MgY2CrO6 (P21/c)

The starting structure is that of Y2CrMnO6 (P21/c), with Mn replaced by Mg.

Method
VASP relaxed the atoms and the lattice in PBE+U, with PBE PAW potentials (O, Mg, Cr_pv, Y_sv), a 520 eV cutoff, Gaussian smearing of 0.05 eV, U = 3.7 eV on Cr d and 5×4×3 k-points along the computed cell's own vectors. r2SCAN was run once at that geometry, with no U, from the same starting spins. Its potential for Cr has the 3p shell in the core. The spins are collinear and spin–orbit coupling is left out, so no moment has an orbital part. An atom's moment is the part within a sphere round it, so the atoms' moments needn't add up to the cell's. In a test, such moments on V to Ni lay typically 0.2 to 0.4 μB from measured ordered moments. In a test, a search of spin orders like the one below ended with antiparallel spins for three in four known antiferromagnets, and with parallel ones for seven in eight ferromagnets.

Computing times, on virtual CPUs of a shared Intel Xeon server
Method | k-points | Work | Runs | Total CPU time
PBE+U (VASP) | 5×4×3 | 1 cell of 20 atoms, relaxed | 5 | 12 h
r2SCAN (VASP) | 5×4×3 | 1 cell of 20 atoms, fixed geometry | 1 | 3.1 h
A total includes any relaxation, mostly from another method's geometry, and further runs for band edges, spin states, other properties or references, whose cells and meshes can differ.

The PBE+U formation energy is against the pure elements, each relaxed by the same method but with no U on Cr. It includes the fitted corrections of Wang et al. (2021) that the Materials Project uses: −0.687 eV for each O and −1.999 eV for each Cr. In a test on known compounds, such values lay typically 0.05 eV per atom from measured enthalpies, and over 0.18 in one case of ten. It doesn't show whether the crystal is stable against other compounds.

Results
Net spin moment of the 20-atom cell: PBE+U gives 4.00 μB, r2SCAN gives 4.00 μB
Formation energy: PBE+U gives −3.260 eV/atom
Volume: PBE+U gives 11.29 Å³ per atom

In PBE+U the state given has parallel spins, and a gap at the computed k-points. Its spins started with sizes of 4 μB on Cr. The crystal was first relaxed from a start with parallel spins, and one other pattern of signs was then tried at that geometry. The first state is the one given. The other had antiparallel spins that cancel, and lay 5 meV per atom of Cr above it. So small a difference leaves the true order open. The relaxation kept the symmetry of the atoms and their starting spins. Any distortions of under 0.02 Å were then averaged out.

Structure
The crystal is monoclinic, P21/c (No. 14), with a = 5.289 Å, b = 5.613 Å, c = 9.263 Å, β = 124.8°. These and the sites are of the conventional cell, and the computed one has 20 atoms.

Element | Site | Position | Spin moment in PBE+U (μB) | Spin moment in r2SCAN (μB)
O | 4e | 0.2587, 0.3118, 0.0546 | −0.02 | −0.03
O | 4e | 0.3746, 0.7960, 0.0599 | −0.01 | 0.01
O | 4e | 0.1494, 0.9591, 0.2597 | −0.02 | −0.02
Mg | 2a | 0, 0, 0 | 0.00 | 0.00
Cr | 2d | 1/2, 0, 1/2 | 2.07 | 2.02
Y | 4e | 0.7318, 0.0676, 0.2507 | 0.01 | 0.01